Relaxed structures: InGa4P3Sb2

Biaxial strain was applied to InGa4P3Sb2 in the (0001) plane. Positive strain is tensile. Indices refer to the conventional cell of the ordered crystal (R3m). The atoms and the rest of the lattice relaxed, so that the only stress is the imposed one.

InGa4P3Sb2 (R3m), relaxed in AM05 (VASP):
{"group": "R3m", "cell": {"a": 4.107, "c": 50.424}, "sites": [["Ga", "3a", 0, 0, 0.1999], ["Ga", "3a", 0, 0, 0.4048], ["Ga", "3a", 0, 0, 0.5935], ["Ga", "3a", 0, 0, 0.9989], ["In", "3a", 0, 0, 0.8023], ["P", "3a", 0, 0, 0.1531], ["P", "3a", 0, 0, 0.5469], ["P", "3a", 0, 0, 0.7516], ["Sb", "3a", 0, 0, 0.3521], ["Sb", "3a", 0, 0, 0.9469]]}

InGa4P3Sb2 (R3m), relaxed in SG4 (VASP):
{"group": "R3m", "cell": {"a": 4.091, "c": 50.264}, "sites": [["Ga", "3a", 0, 0, 0.2], ["Ga", "3a", 0, 0, 0.405], ["Ga", "3a", 0, 0, 0.5932], ["Ga", "3a", 0, 0, 0.9989], ["In", "3a", 0, 0, 0.8023], ["P", "3a", 0, 0, 0.1532], ["P", "3a", 0, 0, 0.5467], ["P", "3a", 0, 0, 0.7516], ["Sb", "3a", 0, 0, 0.3523], ["Sb", "3a", 0, 0, 0.9469]]}

InGa4P3Sb2 (R3m), relaxed in r2SCAN+D3(BJ)-ATM (our DFT code):
{"group": "R3m", "cell": {"a": 4.099, "c": 50.328}, "sites": [["Ga", "3a", 0, 0, 0.0011], ["Ga", "3a", 0, 0, 0.4062], ["Ga", "3a", 0, 0, 0.5956], ["Ga", "3a", 0, 0, 0.8], ["In", "3a", 0, 0, 0.1977], ["P", "3a", 0, 0, 0.2485], ["P", "3a", 0, 0, 0.4529], ["P", "3a", 0, 0, 0.8468], ["Sb", "3a", 0, 0, 0.0531], ["Sb", "3a", 0, 0, 0.6481]]}

InGa4P3Sb2 (R3m), relaxed in r2SCAN50 (our DFT code):
{"group": "R3m", "cell": {"a": 4.073, "c": 50.066}, "sites": [["Ga", "3a", 0, 0, 0.1999], ["Ga", "3a", 0, 0, 0.4041], ["Ga", "3a", 0, 0, 0.5941], ["Ga", "3a", 0, 0, 0.9989], ["In", "3a", 0, 0, 0.8023], ["P", "3a", 0, 0, 0.1531], ["P", "3a", 0, 0, 0.5473], ["P", "3a", 0, 0, 0.7516], ["Sb", "3a", 0, 0, 0.3518], ["Sb", "3a", 0, 0, 0.947]]}

InGa4P3Sb2 (R3m), -1.5% biaxial strain in the (0001) plane, relaxed in r2SCAN (our DFT code):
{"group": "R3m", "cell": {"a": 4.054, "c": 50.873}, "sites": [["Ga", "3a", 0, 0, 0.1999], ["Ga", "3a", 0, 0, 0.4043], ["Ga", "3a", 0, 0, 0.5935], ["Ga", "3a", 0, 0, 0.9987], ["In", "3a", 0, 0, 0.802], ["P", "3a", 0, 0, 0.1535], ["P", "3a", 0, 0, 0.5473], ["P", "3a", 0, 0, 0.7517], ["Sb", "3a", 0, 0, 0.3521], ["Sb", "3a", 0, 0, 0.9471]]}

InGa4P3Sb2 (R3m), -1.5% biaxial strain in the (0001) plane, relaxed in PBEsol (our DFT code):
{"group": "R3m", "cell": {"a": 4.04, "c": 50.733}, "sites": [["Ga", "3a", 0, 0, 0.1999], ["Ga", "3a", 0, 0, 0.4046], ["Ga", "3a", 0, 0, 0.5932], ["Ga", "3a", 0, 0, 0.9986], ["In", "3a", 0, 0, 0.802], ["P", "3a", 0, 0, 0.1534], ["P", "3a", 0, 0, 0.547], ["P", "3a", 0, 0, 0.7517], ["Sb", "3a", 0, 0, 0.3524], ["Sb", "3a", 0, 0, 0.9472]]}

InGa4P3Sb2 (R3m), -1.5% biaxial strain in the (0001) plane, relaxed in r2SCAN+D3(BJ)-ATM (our DFT code):
{"group": "R3m", "cell": {"a": 4.038, "c": 50.691}, "sites": [["Ga", "3a", 0, 0, 0.0014], ["Ga", "3a", 0, 0, 0.4065], ["Ga", "3a", 0, 0, 0.5958], ["Ga", "3a", 0, 0, 0.8001], ["In", "3a", 0, 0, 0.198], ["P", "3a", 0, 0, 0.2484], ["P", "3a", 0, 0, 0.4527], ["P", "3a", 0, 0, 0.8465], ["Sb", "3a", 0, 0, 0.0529], ["Sb", "3a", 0, 0, 0.6478]]}

InGa4P3Sb2 (R3m), -1.5% biaxial strain in the (0001) plane, relaxed in HSE06 (our DFT code):
{"group": "R3m", "cell": {"a": 4.056, "c": 50.9}, "sites": [["Ga", "3a", 0, 0, 0.1998], ["Ga", "3a", 0, 0, 0.4041], ["Ga", "3a", 0, 0, 0.5937], ["Ga", "3a", 0, 0, 0.9987], ["In", "3a", 0, 0, 0.802], ["P", "3a", 0, 0, 0.1533], ["P", "3a", 0, 0, 0.5473], ["P", "3a", 0, 0, 0.7517], ["Sb", "3a", 0, 0, 0.3521], ["Sb", "3a", 0, 0, 0.9471]]}

InGa4P3Sb2 (R3m), -1.5% biaxial strain in the (0001) plane, relaxed in r2SCAN50 (our DFT code):
{"group": "R3m", "cell": {"a": 4.012, "c": 50.427}, "sites": [["Ga", "3a", 0, 0, 0.0013], ["Ga", "3a", 0, 0, 0.4062], ["Ga", "3a", 0, 0, 0.596], ["Ga", "3a", 0, 0, 0.8001], ["In", "3a", 0, 0, 0.198], ["P", "3a", 0, 0, 0.2483], ["P", "3a", 0, 0, 0.4526], ["P", "3a", 0, 0, 0.8467], ["Sb", "3a", 0, 0, 0.0528], ["Sb", "3a", 0, 0, 0.6479]]}

InGa4P3Sb2 (R3m), +1.5% biaxial strain in the (0001) plane, relaxed in r2SCAN (our DFT code):
{"group": "R3m", "cell": {"a": 4.178, "c": 50.173}, "sites": [["Ga", "3a", 0, 0, 0.2], ["Ga", "3a", 0, 0, 0.4045], ["Ga", "3a", 0, 0, 0.5941], ["Ga", "3a", 0, 0, 0.9992], ["In", "3a", 0, 0, 0.8026], ["P", "3a", 0, 0, 0.1529], ["P", "3a", 0, 0, 0.5471], ["P", "3a", 0, 0, 0.7514], ["Sb", "3a", 0, 0, 0.3516], ["Sb", "3a", 0, 0, 0.9467]]}

InGa4P3Sb2 (R3m), +1.5% biaxial strain in the (0001) plane, relaxed in PBEsol (our DFT code):
{"group": "R3m", "cell": {"a": 4.163, "c": 49.975}, "sites": [["Ga", "3a", 0, 0, 0.0008], ["Ga", "3a", 0, 0, 0.4063], ["Ga", "3a", 0, 0, 0.5951], ["Ga", "3a", 0, 0, 0.8], ["In", "3a", 0, 0, 0.1974], ["P", "3a", 0, 0, 0.2486], ["P", "3a", 0, 0, 0.4533], ["P", "3a", 0, 0, 0.8472], ["Sb", "3a", 0, 0, 0.0533], ["Sb", "3a", 0, 0, 0.6481]]}

InGa4P3Sb2 (R3m), +1.5% biaxial strain in the (0001) plane, relaxed in r2SCAN+D3(BJ)-ATM (our DFT code):
{"group": "R3m", "cell": {"a": 4.161, "c": 49.978}, "sites": [["Ga", "3a", 0, 0, 0.0008], ["Ga", "3a", 0, 0, 0.4059], ["Ga", "3a", 0, 0, 0.5955], ["Ga", "3a", 0, 0, 0.8], ["In", "3a", 0, 0, 0.1975], ["P", "3a", 0, 0, 0.2486], ["P", "3a", 0, 0, 0.453], ["P", "3a", 0, 0, 0.8471], ["Sb", "3a", 0, 0, 0.0533], ["Sb", "3a", 0, 0, 0.6484]]}

InGa4P3Sb2 (R3m), +1.5% biaxial strain in the (0001) plane, relaxed in HSE06 (our DFT code):
{"group": "R3m", "cell": {"a": 4.18, "c": 50.198}, "sites": [["Ga", "3a", 0, 0, 0.0008], ["Ga", "3a", 0, 0, 0.4057], ["Ga", "3a", 0, 0, 0.5957], ["Ga", "3a", 0, 0, 0.8], ["In", "3a", 0, 0, 0.1974], ["P", "3a", 0, 0, 0.2485], ["P", "3a", 0, 0, 0.4529], ["P", "3a", 0, 0, 0.8472], ["Sb", "3a", 0, 0, 0.0533], ["Sb", "3a", 0, 0, 0.6485]]}

InGa4P3Sb2 (R3m), +1.5% biaxial strain in the (0001) plane, relaxed in r2SCAN50 (our DFT code):
{"group": "R3m", "cell": {"a": 4.135, "c": 49.721}, "sites": [["Ga", "3a", 0, 0, 0.0008], ["Ga", "3a", 0, 0, 0.4056], ["Ga", "3a", 0, 0, 0.5958], ["Ga", "3a", 0, 0, 0.8], ["In", "3a", 0, 0, 0.1975], ["P", "3a", 0, 0, 0.2486], ["P", "3a", 0, 0, 0.4529], ["P", "3a", 0, 0, 0.8472], ["Sb", "3a", 0, 0, 0.0532], ["Sb", "3a", 0, 0, 0.6485]]}

InGa4P3Sb2 (R3m), +3% biaxial strain in the (0001) plane, relaxed in r2SCAN (our DFT code):
{"group": "R3m", "cell": {"a": 4.239, "c": 49.846}, "sites": [["Ga", "3a", 0, 0, 0.0006], ["Ga", "3a", 0, 0, 0.4057], ["Ga", "3a", 0, 0, 0.5953], ["Ga", "3a", 0, 0, 0.8], ["In", "3a", 0, 0, 0.1972], ["P", "3a", 0, 0, 0.2487], ["P", "3a", 0, 0, 0.453], ["P", "3a", 0, 0, 0.8473], ["Sb", "3a", 0, 0, 0.0535], ["Sb", "3a", 0, 0, 0.6486]]}

InGa4P3Sb2 (R3m), +3% biaxial strain in the (0001) plane, relaxed in PBEsol (our DFT code):
{"group": "R3m", "cell": {"a": 4.224, "c": 49.625}, "sites": [["Ga", "3a", 0, 0, 0.0006], ["Ga", "3a", 0, 0, 0.406], ["Ga", "3a", 0, 0, 0.5949], ["Ga", "3a", 0, 0, 0.7999], ["In", "3a", 0, 0, 0.1972], ["P", "3a", 0, 0, 0.2487], ["P", "3a", 0, 0, 0.4534], ["P", "3a", 0, 0, 0.8474], ["Sb", "3a", 0, 0, 0.0535], ["Sb", "3a", 0, 0, 0.6484]]}

InGa4P3Sb2 (R3m), +3% biaxial strain in the (0001) plane, relaxed in AM05 (VASP):
{"group": "R3m", "cell": {"a": 4.231, "c": 49.739}, "sites": [["Ga", "3a", 0, 0, 0.0006], ["Ga", "3a", 0, 0, 0.406], ["Ga", "3a", 0, 0, 0.595], ["Ga", "3a", 0, 0, 0.8], ["In", "3a", 0, 0, 0.1972], ["P", "3a", 0, 0, 0.2487], ["P", "3a", 0, 0, 0.4533], ["P", "3a", 0, 0, 0.8474], ["Sb", "3a", 0, 0, 0.0535], ["Sb", "3a", 0, 0, 0.6484]]}

InGa4P3Sb2 (R3m), +3% biaxial strain in the (0001) plane, relaxed in SG4 (VASP):
{"group": "R3m", "cell": {"a": 4.214, "c": 49.5}, "sites": [["Ga", "3a", 0, 0, 0.0005], ["Ga", "3a", 0, 0, 0.4062], ["Ga", "3a", 0, 0, 0.5947], ["Ga", "3a", 0, 0, 0.7999], ["In", "3a", 0, 0, 0.1971], ["P", "3a", 0, 0, 0.2487], ["P", "3a", 0, 0, 0.4536], ["P", "3a", 0, 0, 0.8474], ["Sb", "3a", 0, 0, 0.0536], ["Sb", "3a", 0, 0, 0.6483]]}

InGa4P3Sb2 (R3m), +3% biaxial strain in the (0001) plane, relaxed in r2SCAN+D3(BJ)-ATM (our DFT code):
{"group": "R3m", "cell": {"a": 4.222, "c": 49.642}, "sites": [["Ga", "3a", 0, 0, 0.0006], ["Ga", "3a", 0, 0, 0.4057], ["Ga", "3a", 0, 0, 0.5953], ["Ga", "3a", 0, 0, 0.7999], ["In", "3a", 0, 0, 0.1972], ["P", "3a", 0, 0, 0.2487], ["P", "3a", 0, 0, 0.4531], ["P", "3a", 0, 0, 0.8474], ["Sb", "3a", 0, 0, 0.0535], ["Sb", "3a", 0, 0, 0.6486]]}

InGa4P3Sb2 (R3m), +3% biaxial strain in the (0001) plane, relaxed in HSE06 (our DFT code):
{"group": "R3m", "cell": {"a": 4.242, "c": 49.87}, "sites": [["Ga", "3a", 0, 0, 0.2], ["Ga", "3a", 0, 0, 0.4045], ["Ga", "3a", 0, 0, 0.5945], ["Ga", "3a", 0, 0, 0.9995], ["In", "3a", 0, 0, 0.8028], ["P", "3a", 0, 0, 0.1526], ["P", "3a", 0, 0, 0.547], ["P", "3a", 0, 0, 0.7514], ["Sb", "3a", 0, 0, 0.3513], ["Sb", "3a", 0, 0, 0.9465]]}

InGa4P3Sb2 (R3m), +3% biaxial strain in the (0001) plane, relaxed in r2SCAN50 (our DFT code):
{"group": "R3m", "cell": {"a": 4.196, "c": 49.398}, "sites": [["Ga", "3a", 0, 0, 0.0005], ["Ga", "3a", 0, 0, 0.4054], ["Ga", "3a", 0, 0, 0.5957], ["Ga", "3a", 0, 0, 0.8], ["In", "3a", 0, 0, 0.1972], ["P", "3a", 0, 0, 0.2487], ["P", "3a", 0, 0, 0.4529], ["P", "3a", 0, 0, 0.8475], ["Sb", "3a", 0, 0, 0.0534], ["Sb", "3a", 0, 0, 0.6487]]}

InGa4P3Sb2 (R3m), +3% biaxial strain in the (0001) plane, other dimensions held, relaxed in r2SCAN (our DFT code):
{"group": "R3m", "cell": {"a": 4.239, "c": 50.517}, "sites": [["Ga", "3a", 0, 0, 0.0007], ["Ga", "3a", 0, 0, 0.4059], ["Ga", "3a", 0, 0, 0.5954], ["Ga", "3a", 0, 0, 0.8001], ["In", "3a", 0, 0, 0.1973], ["P", "3a", 0, 0, 0.2485], ["P", "3a", 0, 0, 0.4529], ["P", "3a", 0, 0, 0.8472], ["Sb", "3a", 0, 0, 0.0534], ["Sb", "3a", 0, 0, 0.6486]]}

InGa4P3Sb2 (R3m), +3% biaxial strain in the (0001) plane, other dimensions held, relaxed in PBEsol (our DFT code):
{"group": "R3m", "cell": {"a": 4.224, "c": 50.344}, "sites": [["Ga", "3a", 0, 0, 0.0007], ["Ga", "3a", 0, 0, 0.4062], ["Ga", "3a", 0, 0, 0.5951], ["Ga", "3a", 0, 0, 0.8], ["In", "3a", 0, 0, 0.1973], ["P", "3a", 0, 0, 0.2485], ["P", "3a", 0, 0, 0.4532], ["P", "3a", 0, 0, 0.8472], ["Sb", "3a", 0, 0, 0.0534], ["Sb", "3a", 0, 0, 0.6483]]}

InGa4P3Sb2 (R3m), +3% biaxial strain in the (0001) plane, other dimensions held, relaxed in r2SCAN+D3(BJ)-ATM (our DFT code):
{"group": "R3m", "cell": {"a": 4.222, "c": 50.328}, "sites": [["Ga", "3a", 0, 0, 0.0007], ["Ga", "3a", 0, 0, 0.4059], ["Ga", "3a", 0, 0, 0.5954], ["Ga", "3a", 0, 0, 0.8001], ["In", "3a", 0, 0, 0.1973], ["P", "3a", 0, 0, 0.2486], ["P", "3a", 0, 0, 0.4529], ["P", "3a", 0, 0, 0.8472], ["Sb", "3a", 0, 0, 0.0534], ["Sb", "3a", 0, 0, 0.6485]]}

InGa4P3Sb2 (R3m), +3% biaxial strain in the (0001) plane, other dimensions held, relaxed in HSE06 (our DFT code):
{"group": "R3m", "cell": {"a": 4.242, "c": 50.545}, "sites": [["Ga", "3a", 0, 0, 0.1999], ["Ga", "3a", 0, 0, 0.4043], ["Ga", "3a", 0, 0, 0.5944], ["Ga", "3a", 0, 0, 0.9993], ["In", "3a", 0, 0, 0.8027], ["P", "3a", 0, 0, 0.1527], ["P", "3a", 0, 0, 0.5472], ["P", "3a", 0, 0, 0.7516], ["Sb", "3a", 0, 0, 0.3513], ["Sb", "3a", 0, 0, 0.9466]]}

InGa4P3Sb2 (R3m), +3% biaxial strain in the (0001) plane, other dimensions held, relaxed in r2SCAN50 (our DFT code):
{"group": "R3m", "cell": {"a": 4.196, "c": 50.067}, "sites": [["Ga", "3a", 0, 0, 0.0007], ["Ga", "3a", 0, 0, 0.4055], ["Ga", "3a", 0, 0, 0.5959], ["Ga", "3a", 0, 0, 0.8001], ["In", "3a", 0, 0, 0.1973], ["P", "3a", 0, 0, 0.2485], ["P", "3a", 0, 0, 0.4528], ["P", "3a", 0, 0, 0.8473], ["Sb", "3a", 0, 0, 0.0533], ["Sb", "3a", 0, 0, 0.6487]]}
